Relaxed structures: Au4CuIn4

In Au4CuIn4, every In atom was replaced by Ag, Sn or Bi. Each began in the structure of Au4CuIn4, and the atoms and the lattice relaxed within its symmetry.

Au4CuIn4 (I-42m), unstable to distortion according to a learned potential, relaxed in PBEsol (our DFT code):
{"group": "I-42m", "cell": {"a": 5.672, "c": 11.182}, "sites": [["Au", "8i", 0.2034, 0.2034, 0.5898], ["Cu", "2a", 0, 0, 0], ["In", "8i", 0.2301, 0.2301, 0.834]]}

Au4CuIn4 (I-42m), unstable to distortion according to a learned potential, relaxed in r2SCAN (GPAW) (doubtful: this method may have relaxed the cell to another structure than the given one):
{"group": "I-42m", "cell": {"a": 5.828, "c": 11.532}, "sites": [["Au", "8i", 0.2378, 0.2378, 0.6193], ["Cu", "2a", 0, 0, 0], ["In", "8i", 0.2418, 0.2418, 0.3592]]}

Au4CuIn4 (I-42m), unstable to distortion according to a learned potential, relaxed in HSE06 (our DFT code):
{"group": "I-42m", "cell": {"a": 5.766, "c": 11.221}, "sites": [["Au", "8i", 0.2047, 0.2047, 0.5889], ["Cu", "2a", 0, 0, 0], ["In", "8i", 0.2332, 0.2332, 0.833]]}

Au4CuIn4 (I-42m), unstable to distortion according to a learned potential, relaxed in HSEsol (our DFT code):
{"group": "I-42m", "cell": {"a": 5.667, "c": 11.121}, "sites": [["Au", "8i", 0.2026, 0.2026, 0.588], ["Cu", "2a", 0, 0, 0], ["In", "8i", 0.2305, 0.2305, 0.8322]]}

Au4CuAg4 (I-42m), unstable to distortion according to a learned potential, relaxed in r2SCAN (GPAW):
{"group": "I-42m", "cell": {"a": 5.149, "c": 12.317}, "sites": [["Ag", "8i", 0.1977, 0.1977, 0.8152], ["Au", "8i", 0.191, 0.191, 0.5875], ["Cu", "2a", 0, 0, 0]]}

Au4CuAg4 (I-42m), unstable to distortion according to a learned potential, relaxed in HSE06 (our DFT code):
{"group": "I-42m", "cell": {"a": 5.152, "c": 12.377}, "sites": [["Ag", "8i", 0.1984, 0.1984, 0.8147], ["Au", "8i", 0.1899, 0.1899, 0.5863], ["Cu", "2a", 0, 0, 0]]}

Au4CuAg4 (I-42m), unstable to distortion according to a learned potential, relaxed in HSEsol (our DFT code):
{"group": "I-42m", "cell": {"a": 5.079, "c": 12.189}, "sites": [["Ag", "8i", 0.1988, 0.1988, 0.8145], ["Au", "8i", 0.1904, 0.1904, 0.5862], ["Cu", "2a", 0, 0, 0]]}

Au4CuSn4 (I-42m), unstable to distortion according to a learned potential, relaxed in r2SCAN (GPAW):
{"group": "I-42m", "cell": {"a": 5.847, "c": 11.579}, "sites": [["Au", "8i", 0.2419, 0.2419, 0.6262], ["Cu", "2a", 0, 0, 0], ["Sn", "8i", 0.2375, 0.2375, 0.3675]]}

Au4CuSn4 (I-42m), unstable to distortion according to a learned potential, relaxed in HSE06 (our DFT code):
{"group": "I-42m", "cell": {"a": 5.855, "c": 11.592}, "sites": [["Au", "8i", 0.2422, 0.2422, 0.6256], ["Cu", "2a", 0, 0, 0], ["Sn", "8i", 0.2375, 0.2375, 0.3668]]}

Au4CuSn4 (I-42m), unstable to distortion according to a learned potential, relaxed in HSEsol (our DFT code):
{"group": "I-42m", "cell": {"a": 5.776, "c": 11.482}, "sites": [["Au", "8i", 0.2421, 0.2421, 0.6256], ["Cu", "2a", 0, 0, 0], ["Sn", "8i", 0.2386, 0.2386, 0.3666]]}

Au4CuBi4 (I-42m), relaxed in r2SCAN (GPAW):
{"group": "I-42m", "cell": {"a": 6.03, "c": 11.99}, "sites": [["Au", "8i", 0.2488, 0.2488, 0.6231], ["Bi", "8i", 0.2332, 0.2332, 0.3671], ["Cu", "2a", 0, 0, 0]]}

Au4CuBi4 (I-42m), relaxed in HSE06 (our DFT code):
{"group": "I-42m", "cell": {"a": 6.019, "c": 11.98}, "sites": [["Au", "8i", 0.249, 0.249, 0.6233], ["Bi", "8i", 0.2327, 0.2327, 0.367], ["Cu", "2a", 0, 0, 0]]}

Au4CuBi4 (I-42m), relaxed in HSEsol (our DFT code):
{"group": "I-42m", "cell": {"a": 5.949, "c": 11.847}, "sites": [["Au", "8i", 0.2491, 0.2491, 0.6233], ["Bi", "8i", 0.2331, 0.2331, 0.3671], ["Cu", "2a", 0, 0, 0]]}

Au4CuAg4 (I-42m), held on the lattice of Au4CuIn4, relaxed in PBEsol (our DFT code):
{"group": "I-42m", "cell": {"a": 5.671, "c": 11.182}, "sites": [["Ag", "8i", 0.2224, 0.2224, 0.8266], ["Au", "8i", 0.198, 0.198, 0.5803], ["Cu", "2a", 0, 0, 0]]}

Au4CuAg4 (I-42m), held on the lattice of Au4CuIn4, relaxed in r2SCAN (GPAW) (doubtful: this method may have relaxed the cell to another structure than the given one):
{"group": "I-42m", "cell": {"a": 5.827, "c": 11.531}, "sites": [["Ag", "8i", 0.2238, 0.2238, 0.8281], ["Au", "8i", 0.1999, 0.1999, 0.5813], ["Cu", "2a", 0, 0, 0]]}

Au4CuAg4 (I-42m), held on the lattice of Au4CuIn4, relaxed in HSE06 (our DFT code):
{"group": "I-42m", "cell": {"a": 5.767, "c": 11.217}, "sites": [["Ag", "8i", 0.223, 0.223, 0.8253], ["Au", "8i", 0.1978, 0.1978, 0.5782], ["Cu", "2a", 0, 0, 0]]}

Au4CuAg4 (I-42m), held on the lattice of Au4CuIn4, relaxed in HSEsol (our DFT code):
{"group": "I-42m", "cell": {"a": 5.667, "c": 11.122}, "sites": [["Ag", "8i", 0.2217, 0.2217, 0.8259], ["Au", "8i", 0.1973, 0.1973, 0.5793], ["Cu", "2a", 0, 0, 0]]}
